Relaxed structures: Mg3Ti2O7

In Mg3Ti2O7, every Ti atom was replaced by Ge, Zr, Sn or Hf. Each began in the structure of Mg3Ti2O7, and the atoms and the lattice relaxed within its symmetry.

Mg3Sn2O7 (Cmc21), unstable to distortion according to a learned potential, relaxed in PBEsol (VASP):
{"group": "Cmc2_1", "cell": {"a": 18.416, "b": 5.326, "c": 5.431}, "sites": [["Mg", "4a", 0, 0.2633, 0.7174], ["Mg", "8b", 0.2002, 0.2376, 0.8144], ["O", "4a", 0, 0.3769, 0.3453], ["O", "8b", 0.0771, 0.092, 0.917], ["O", "8b", 0.1383, 0.4336, 0.5638], ["O", "8b", 0.2078, 0.1164, 0.1786], ["Sn", "8b", 0.1057, 0.2461, 0.2548]]}

Mg3Hf2O7 (Cmc21), held on the lattice of Mg3Ti2O7, relaxed in PBEsol (VASP):
{"group": "Cmc2_1", "cell": {"a": 17.722, "b": 5.124, "c": 5.31}, "sites": [["Hf", "8b", 0.1083, 0.2336, 0.2613], ["Mg", "4a", 0, 0.2778, 0.7147], ["Mg", "8b", 0.2015, 0.2649, 0.8286], ["O", "4a", 0, 0.3659, 0.3469], ["O", "8b", 0.0773, 0.1085, 0.9112], ["O", "8b", 0.1423, 0.4448, 0.5565], ["O", "8b", 0.2092, 0.0863, 0.1716]]}
